Relaxed structures: Al3P2As

The amount of S in Al3P2As was varied, by putting it in place of one P atom (site 2 of 4) in cells of 24 and 12 atoms. In each cell the atoms and the lattice relaxed.

S substituting for P (site 2 of 4) in Al3P2As (Cm), 12.5% S, spin-polarized, relaxed in PBE (GPAW):
24
Lattice="-2.2844 -3.946 6.4191 2.2809 -3.9652 -6.432 10.2416 1.9823 -0.0078" pbc="T T T"
S 2.287 -3.956 -3.997
P 9.092 -3.954 -4.041
P 5.679 -1.98 -4.028
Al 7.959 -1.984 -3.278
Al 4.622 -3.959 -3.203
As 1.166 -5.927 -0.813
As 7.943 -5.929 -0.803
P 4.53 -3.955 -0.821
As 1.169 -1.989 -0.802
As 7.939 -1.974 -0.821
P 4.547 0 -0.811
Al 3.482 -5.94 0
Al -0.012 -3.957 0.04
Al 6.76 -3.948 0.006
Al 3.484 -1.972 0.015
Al 0.007 -0.006 0.007
Al 6.766 -0.002 0.018
P 0.024 -3.95 2.409
P 6.803 -3.951 2.383
P 3.405 -1.971 2.41
Al 2.286 -3.948 3.211
Al 9.056 -3.867 3.153
Al 5.7 -1.966 3.163
Al 9.063 -0.068 3.153

S substituting for P (site 2 of 4) in Al3P2As (Cm), 25% S, relaxed in PBE (GPAW):
12
Lattice="0 3.9778 0.0001 -2.2676 0 6.3655 10.2394 -1.989 0.0125" pbc="T T T"
Al 6.757 0 0.02
Al 3.505 1.989 0.018
S 0.009 0 2.418
P 6.803 0 2.389
P 3.402 1.989 2.397
Al 5.697 1.989 3.142
Al 2.357 0 3.194
Al 9.038 0 3.152
P 2.263 0 5.567
As -1.087 1.989 5.592
As 5.669 1.989 5.599
Al 7.97 -1.989 6.377
